Crystal record: LiAlI4 (I41md)

This crystal was built from LiGaI4 (P-4m2; itself made from HgI2 by substitution) by replacing Ga by Al, then rearranging the Li and Al atoms into a pattern of space group I41md.

Method
We optimised the atoms and lattice with plane-wave PBE+D3(BJ) in GPAW, keeping the symmetry. We then ran the hybrid PBE0@PBE (GPAW) on the result. For comparison we relaxed it with the machine-learned potential PET-OMat-S+D3(BJ).

Computing times, on virtual CPUs of a shared server
Method | k-points | One run
PBE+D3(BJ) (GPAW) | 3×3×3 | 4.5 min on 2 CPUs
r2SCAN (VASP) | 3×3×3 | not given
PBE0@PBE (GPAW) | 2×2×2 | 3.4 min on 8 CPUs
PET-OMat-S+D3(BJ) | n/a | under 1 s on 1 CPU
One run is the wall time to compute the 24-atom cell from scratch, at fixed geometry with those k-points, plus any analysis of its bands, orbitals and charges, which differs between methods.

The cell's proportions changed by 36% as it relaxed. Spin-orbit coupling is left out of the properties listed below, though the crystal holds I. The formation energy's elemental references include the I2 molecule.

Structure
Tetragonal, I41md (No. 109), with a = 8.344 Å, c = 25.064 Å
Li 8b (0.257, 0, 0.4881)
Al 8b (0.249, 0, 0.0104)
I 4a (0, 0, 0.6727), 4a (0, 0, 0.9419), 4a (0, 0, 0.4311), 4a (0, 0, 0.1934), 16c (0.250, 0.250, 0.0659)

Stability
At 0 K, PET-OMat-S+D3(BJ) finds no imaginary vibration at the zone centre. In PBE+D3(BJ) another ordering, of space group Pban, lies 105 meV/atom lower.

Properties
Property | Method and value
Band gap (eV) | PBE+D3(BJ) gives 1.17, PBE0@PBE gives 2.89
Formation energy (eV/atom) | PBE+D3(BJ) gives −1.041, PET-OMat-S+D3(BJ) gives −1.036
Volume per atom (Å³) | PBE+D3(BJ) gives 36.36, PET-OMat-S+D3(BJ) gives 36.29
Bulk modulus (GPa) | PET-OMat-S+D3(BJ) gives 11
Harmonic-mean electron mass (m_e) | PBE+D3(BJ) gives 0.406

In PBE+D3(BJ) the gap is direct in this ordered cell; the valence edge is mainly I p; the conduction edge is mainly Al s and I p.